Crystal record: CuFeP (P-62m)

CuFeP was built from CuCoP (P-62m; itself made from Ni2P by substitution) by replacing Co by Fe.

PBE: plane-wave DFT (VASP), gave the structure
SevenNet-l3i5: machine-learned potential, relaxed for itself

Computing times, on virtual CPUs of a shared server
Method | k-points | One run
PBE (VASP) | 6×6×11 | 3.8 min on 2 CPUs
SevenNet-l3i5 | n/a | under 1 s on 1 CPU
One run is the wall time to compute the 9-atom cell from scratch, at fixed geometry with those k-points, plus any analysis of its bands, orbitals and charges, which differs between methods.

A machine-learned potential finds that this structure, once disturbed, distorts and gains at least 51 meV per atom. The density of states is a broadened average over interpolated bands, and can be 20% or more from the value at the Fermi level itself. The formation energy's elemental references include orthorhombic P. Bulk CuFeP was computed with parallel spins. At its relaxed geometry under PBE, one antiparallel start ends about 35 meV per magnetic atom higher, and no other order was tried.

The crystal is hexagonal, P-62m (No. 189), with a = 6.003 Å, c = 3.460 Å. Its sites are P 2c (1/3, 2/3, 0), 1b (0, 0, 1/2); Fe 3g (0, 0.6040, 1/2); Cu 3f (0, 0.2596, 0).

At 0 K, SevenNet-l3i5 finds it unstable, with imaginary vibration at the zone centre (down to 105i cm⁻¹).

Method | Formation energy (eV/atom) | Spin moment per atom (μB) | Volume per atom (Å³) | Density of states at E_F (states/eV per atom)
PBE | −0.070 | 0.63 | 12.00 | 0.51
SevenNet-l3i5 | −0.103 | n/a | 11.89 | n/a

It has no band gap in PBE, and the states at the Fermi level are mainly Fe d.